Relaxed structures: La2Pd3CuGa4

A uniaxial stress strained La2Pd3CuGa4 along [100]. Positive strain is tensile. The atoms and the rest of the lattice relaxed, so that the only stress is the imposed one.

La2Pd3CuGa4 (P-4m2), -0.8% uniaxial strain along [100], relaxed in r2SCAN (VASP):
{"group": "Pmm2", "cell": {"a": 4.371, "b": 4.404, "c": 10.039}, "sites": [["Cu", "1d", 0.5, 0.5, 0.0004], ["Ga", "1a", 0, 0, 0.5006], ["Ga", "1b", 0, 0.5, 0.8786], ["Ga", "1c", 0.5, 0, 0.1216], ["Ga", "1d", 0.5, 0.5, 0.4995], ["La", "1b", 0, 0.5, 0.2478], ["La", "1c", 0.5, 0, 0.7523], ["Pd", "1a", 0, 0, 0.9993], ["Pd", "1b", 0, 0.5, 0.6295], ["Pd", "1c", 0.5, 0, 0.3706]]}

La2Pd3CuGa4 (P-4m2), -0.8% uniaxial strain along [100], relaxed in PBEsol (VASP):
{"group": "Pmm2", "cell": {"a": 4.335, "b": 4.368, "c": 9.949}, "sites": [["Cu", "1d", 0.5, 0.5, 0.0005], ["Ga", "1a", 0, 0, 0.5006], ["Ga", "1b", 0, 0.5, 0.8781], ["Ga", "1c", 0.5, 0, 0.1221], ["Ga", "1d", 0.5, 0.5, 0.4994], ["La", "1b", 0, 0.5, 0.2473], ["La", "1c", 0.5, 0, 0.7528], ["Pd", "1a", 0, 0, 0.9992], ["Pd", "1b", 0, 0.5, 0.6297], ["Pd", "1c", 0.5, 0, 0.3703]]}

La2Pd3CuGa4 (P-4m2), -1.6% uniaxial strain along [100], relaxed in r2SCAN (VASP):
{"group": "Pmm2", "cell": {"a": 4.335, "b": 4.404, "c": 10.097}, "sites": [["Cu", "1d", 0.5, 0.5, 0.0009], ["Ga", "1a", 0, 0, 0.5011], ["Ga", "1b", 0, 0.5, 0.8786], ["Ga", "1c", 0.5, 0, 0.1218], ["Ga", "1d", 0.5, 0.5, 0.4989], ["La", "1b", 0, 0.5, 0.2479], ["La", "1c", 0.5, 0, 0.7521], ["Pd", "1a", 0, 0, 0.9985], ["Pd", "1b", 0, 0.5, 0.6303], ["Pd", "1c", 0.5, 0, 0.3698]]}

La2Pd3CuGa4 (P-4m2), -1.6% uniaxial strain along [100], relaxed in PBEsol (VASP):
{"group": "Pmm2", "cell": {"a": 4.3, "b": 4.368, "c": 10.01}, "sites": [["Cu", "1d", 0.5, 0.5, 0.0012], ["Ga", "1a", 0, 0, 0.5012], ["Ga", "1b", 0, 0.5, 0.8779], ["Ga", "1c", 0.5, 0, 0.1224], ["Ga", "1d", 0.5, 0.5, 0.4988], ["La", "1b", 0, 0.5, 0.2476], ["La", "1c", 0.5, 0, 0.7526], ["Pd", "1a", 0, 0, 0.9983], ["Pd", "1b", 0, 0.5, 0.6306], ["Pd", "1c", 0.5, 0, 0.3695]]}

La2Pd3CuGa4 (P-4m2), -2.4% uniaxial strain along [100], relaxed in r2SCAN (VASP):
{"group": "Pmm2", "cell": {"a": 4.3, "b": 4.405, "c": 10.159}, "sites": [["Cu", "1d", 0.5, 0.5, 0.0016], ["Ga", "1a", 0, 0, 0.5017], ["Ga", "1b", 0, 0.5, 0.8786], ["Ga", "1c", 0.5, 0, 0.1219], ["Ga", "1d", 0.5, 0.5, 0.4983], ["La", "1b", 0, 0.5, 0.2482], ["La", "1c", 0.5, 0, 0.752], ["Pd", "1a", 0, 0, 0.9977], ["Pd", "1b", 0, 0.5, 0.6312], ["Pd", "1c", 0.5, 0, 0.3689]]}

La2Pd3CuGa4 (P-4m2), -2.4% uniaxial strain along [100], relaxed in PBEsol (VASP):
{"group": "Pmm2", "cell": {"a": 4.265, "b": 4.369, "c": 10.073}, "sites": [["Cu", "1d", 0.5, 0.5, 0.0019], ["Ga", "1a", 0, 0, 0.5018], ["Ga", "1b", 0, 0.5, 0.8778], ["Ga", "1c", 0.5, 0, 0.1227], ["Ga", "1d", 0.5, 0.5, 0.4981], ["La", "1b", 0, 0.5, 0.2477], ["La", "1c", 0.5, 0, 0.7525], ["Pd", "1a", 0, 0, 0.9974], ["Pd", "1b", 0, 0.5, 0.6314], ["Pd", "1c", 0.5, 0, 0.3687]]}

La2Pd3CuGa4 (P-4m2), -2.4% uniaxial strain along [100], other dimensions held, relaxed in r2SCAN (VASP):
{"group": "Pmm2", "cell": {"a": 4.3, "b": 4.406, "c": 9.979}, "sites": [["Cu", "1d", 0.5, 0.5, 0.0014], ["Ga", "1a", 0, 0, 0.5017], ["Ga", "1b", 0, 0.5, 0.8787], ["Ga", "1c", 0.5, 0, 0.1219], ["Ga", "1d", 0.5, 0.5, 0.4984], ["La", "1b", 0, 0.5, 0.2477], ["La", "1c", 0.5, 0, 0.7524], ["Pd", "1a", 0, 0, 0.9976], ["Pd", "1b", 0, 0.5, 0.6301], ["Pd", "1c", 0.5, 0, 0.3701]]}

La2Pd3CuGa4 (P-4m2), -2.4% uniaxial strain along [100], other dimensions held, relaxed in PBEsol (VASP):
{"group": "Pmm2", "cell": {"a": 4.265, "b": 4.37, "c": 9.89}, "sites": [["Cu", "1d", 0.5, 0.5, 0.0018], ["Ga", "1a", 0, 0, 0.5019], ["Ga", "1b", 0, 0.5, 0.8781], ["Ga", "1c", 0.5, 0, 0.1224], ["Ga", "1d", 0.5, 0.5, 0.4981], ["La", "1b", 0, 0.5, 0.2473], ["La", "1c", 0.5, 0, 0.7529], ["Pd", "1a", 0, 0, 0.9973], ["Pd", "1b", 0, 0.5, 0.6303], ["Pd", "1c", 0.5, 0, 0.3699]]}
